Trigonal V2Pt3S5Se5 from first principles

V2Pt3S5Se5 was built from Ti2Pt3S5Se5 (P3m1; itself made from PtSe2 by substitution) by replacing Ti by V.

How was it computed?
We optimised the atoms and lattice with plane-wave r2SCAN+D3(BJ) in VASP, keeping the symmetry. For comparison we relaxed it with rev-vdW-DF2 (VASP).

Computing times, on virtual CPUs of a shared Intel Xeon server
Method | k-points | One run
r2SCAN+D3(BJ) (VASP) | 11×11×1 | not given
r2SCAN+D3(BJ) (GPAW) | 11×11×1 | 14 min on 8 CPUs
rev-vdW-DF2 (VASP) | 11×11×1 | not given
MS-B86bl (VASP) | 11×11×1 | not given
One run is the wall time to compute the 15-atom cell from scratch, at fixed geometry with those k-points, plus any analysis of its bands, orbitals and charges, which differs between methods.

r2SCAN+D3(BJ) tends to overstate a metal's moments. The formation energy's elemental references include the S8 molecule. The density of states is a broadened average over interpolated bands, and can be 20% or more from the value at the Fermi level itself. The spins were started parallel, and another order may lie lower.

Where are the atoms?
The crystal is trigonal (P3m1). Its primitive cell in POSCAR format:
V2Pt3S5Se5
1.0
3.5457 0 0
-1.7728 3.0707 0
0 0 27.1549
S V Se Pt
5 2 5 3
Direct
0.3333 0.6667 0.0403
0.6667 0.3333 0.5572
0.6667 0.3333 0.7588
0.6667 0.3333 0.9449
0.3333 0.6667 0.8492
0 0 0.9924
0 0 0.1954
0.6667 0.3333 0.1416
0.6667 0.3333 0.3518
0.3333 0.6667 0.2493
0.3333 0.6667 0.4548
0.3333 0.6667 0.654
0 0 0.4032
0 0 0.603
0 0 0.804

What does the calculation predict?
Formation energy (eV/atom): r2SCAN+D3(BJ) gives −0.626, rev-vdW-DF2 gives −0.544
Spin moment per atom (μB): r2SCAN+D3(BJ) gives 0.15, rev-vdW-DF2 gives 0.15
Volume per atom (Å³): r2SCAN+D3(BJ) gives 19.71, rev-vdW-DF2 gives 19.54
Density of states within 0.4 eV of E_F (states/eV per atom): r2SCAN+D3(BJ) gives 0.37, rev-vdW-DF2 gives 0.44

It has no band gap in r2SCAN+D3(BJ), and the states at the Fermi level are mainly V d. The hybrid HSE06+D3(BJ) in the program VASP has no result, as it failed a test of convergence.